Orthorhombic Cs3RbP2Cl10 from first principles

This crystal was derived from Cs2PCl5 (I4mm) by replacing 25% of the Cs by Rb in an ordered pattern.

Method
HSE06: hybrid DFT (our DFT code), gave the structure
r2SCAN: meta-GGA DFT (our DFT code), relaxed for itself
MACE-MPA-0: machine-learned potential, relaxed for itself

Computing times, on virtual CPUs of a shared AMD EPYC server
Method | k-points | One run
HSE06 (our DFT code) | 4×4×3 | 96 s on 4 CPUs
r2SCAN (our DFT code) | 4×4×3 | 2.6 min on 1 CPU
MS0 (VASP) | 4×4×3 | not given
SCAN (GPAW) | 4×4×3 | not given
HSEsol+SOC (our DFT code) | 2×2×2 | 2.6 min on 4 CPUs
MACE-MPA-0 | n/a | under 1 s on 1 CPU
One run is the wall time to compute the 16-atom cell from scratch, at fixed geometry with those k-points, plus any analysis of its bands, orbitals and charges, which differs between methods. Semilocal runs correct the energies, forces and stresses of HSEsol+SOC (our DFT code) for a coarse k-mesh, and a single run's time leaves them out.

The formation energy's elemental references include orthorhombic P.

Properties
Property | Method and value
Band gap (eV) | HSE06 gives 3.99, r2SCAN gives 3.23
Formation energy (eV/atom) | HSE06 gives −1.375, r2SCAN gives −1.515, MACE-MPA-0 gives −1.440
Volume per atom (Å³) | HSE06 gives 34.61, r2SCAN gives 33.33, MACE-MPA-0 gives 35.58
Harmonic-mean hole mass (m_e) | HSE06 gives 2.97, r2SCAN gives 2.54

In HSE06 the gap is indirect.

Stability
At 0 K, PBEsol in our DFT code finds no imaginary vibration at the zone centre, though MACE-MPA-0 finds a vibration that is very soft or unstable.

Structure
{"space_group": "Pmm2 (No. 25)", "abc_angstrom": [7.697, 7.729, 9.307], "angles": [90, 90, 90], "sites": [["P", "1a", 0, 0, 0.2381], ["P", "1d", 0.5, 0.5, 0.7487], ["Cl", "1a", 0, 0, 0.0156], ["Cl", "1d", 0.5, 0.5, 0.5252], ["Cl", "4i", 0.2232, 0.2191, 0.2439], ["Cl", "4i", 0.2805, 0.2778, 0.7545], ["Rb", "1c", 0.5, 0, 0.9997], ["Cs", "1b", 0, 0.5, 0.4993], ["Cs", "1b", 0, 0.5, 0.0003], ["Cs", "1c", 0.5, 0, 0.5]]}